Relaxed structures: Ti2AlN

In Ti2AlN, a fraction x of the N atoms was replaced by C. Every composition used one cell of 12 atoms with 3 of these sites, and the atoms and the lattice relaxed.

Ti2AlN (R3m), relaxed in r2SCAN+D3(BJ):
{"group": "R3m", "cell": {"a": 2.953, "c": 20.449}, "sites": [["Al", "3a", 0, 0, 0.4425], ["N", "3a", 0, 0, 0.6104], ["Ti", "3a", 0, 0, 0.0002], ["Ti", "3a", 0, 0, 0.2193]]}

Ti2AlN (R3m), relaxed in HSE06:
{"group": "R3m", "cell": {"a": 2.957, "c": 20.465}, "sites": [["Al", "3a", 0, 0, 0.5576], ["N", "3a", 0, 0, 0.3895], ["Ti", "3a", 0, 0, 0.0003], ["Ti", "3a", 0, 0, 0.7803]]}

Ti6Al3CN2 (Cm), relaxed in PBEsol:
{"group": "Cm", "cell": {"a": 5.166, "b": 8.949, "c": 7.022, "beta": 104.2}, "sites": [["Al", "2a", 0.3898, 0.5, 0.6708], ["Al", "4b", 0.391, 0.1665, 0.6726], ["C", "2a", 0.2233, 0.5, 0.1703], ["N", "4b", 0.2231, 0.1667, 0.169], ["Ti", "2a", 0.1168, 0, 0.3389], ["Ti", "2a", 0.3317, 0, 0.0027], ["Ti", "4b", 0.1111, 0.3315, 0.3389], ["Ti", "4b", 0.3355, 0.3323, 0.0028]]}

Ti6Al3CN2 (Cm), relaxed in r2SCAN+D3(BJ):
{"group": "Cm", "cell": {"a": 5.162, "b": 8.943, "c": 7.026, "beta": 104.18}, "sites": [["Al", "2a", 0.39, 0.5, 0.6712], ["Al", "4b", 0.3911, 0.1665, 0.6727], ["C", "2a", 0.2233, 0.5, 0.1703], ["N", "4b", 0.223, 0.1667, 0.1688], ["Ti", "2a", 0.1172, 0, 0.3408], ["Ti", "2a", 0.3313, 0, 0.0008], ["Ti", "4b", 0.1118, 0.3316, 0.3407], ["Ti", "4b", 0.3348, 0.3324, 0.0009]]}

Ti6Al3CN2 (Cm), relaxed in HSE06:
{"group": "Cm", "cell": {"a": 5.18, "b": 8.972, "c": 7.019, "beta": 104.24}, "sites": [["Al", "2a", 0.3901, 0.5, 0.6714], ["Al", "4b", 0.3912, 0.1665, 0.6727], ["C", "2a", 0.2233, 0.5, 0.1701], ["N", "4b", 0.2229, 0.1667, 0.1687], ["Ti", "2a", 0.1162, 0, 0.3387], ["Ti", "2a", 0.3323, 0, 0.0029], ["Ti", "4b", 0.1111, 0.3317, 0.3386], ["Ti", "4b", 0.3354, 0.3325, 0.003]]}

Ti6Al3C2N (Cm), relaxed in PBEsol:
{"group": "Cm", "cell": {"a": 5.214, "b": 9.033, "c": 7.029, "beta": 104.32}, "sites": [["Al", "2a", 0.4425, 0, 0.3273], ["Al", "4b", 0.443, 0.3334, 0.3291], ["C", "4b", 0.1101, 0.1667, 0.83], ["N", "2a", 0.1102, 0.5, 0.8312], ["Ti", "2a", 0.2246, 0, 0.6622], ["Ti", "2a", 0.4958, 0.5, 0.9957], ["Ti", "4b", 0, 0.3345, 0.9959], ["Ti", "4b", 0.2187, 0.3352, 0.6621]]}

Ti6Al3C2N (Cm), relaxed in r2SCAN+D3(BJ):
{"group": "Cm", "cell": {"a": 5.212, "b": 9.029, "c": 7.032, "beta": 104.3}, "sites": [["Al", "2a", 0.4426, 0, 0.3272], ["Al", "4b", 0.4429, 0.3334, 0.3288], ["C", "4b", 0.1102, 0.1667, 0.8303], ["N", "2a", 0.1103, 0.5, 0.8314], ["Ti", "2a", 0.2238, 0, 0.6605], ["Ti", "2a", 0.4964, 0.5, 0.9974], ["Ti", "4b", 0.0006, 0.3345, 0.9976], ["Ti", "4b", 0.2183, 0.3351, 0.6605]]}

Ti2AlC (R3m), relaxed in r2SCAN+D3(BJ):
{"group": "R3m", "cell": {"a": 3.032, "c": 20.559}, "sites": [["Al", "3a", 0, 0, 0.443], ["C", "3a", 0, 0, 0.6103], ["Ti", "3a", 0, 0, 0.2205], ["Ti", "3a", 0, 0, 0.9986]]}
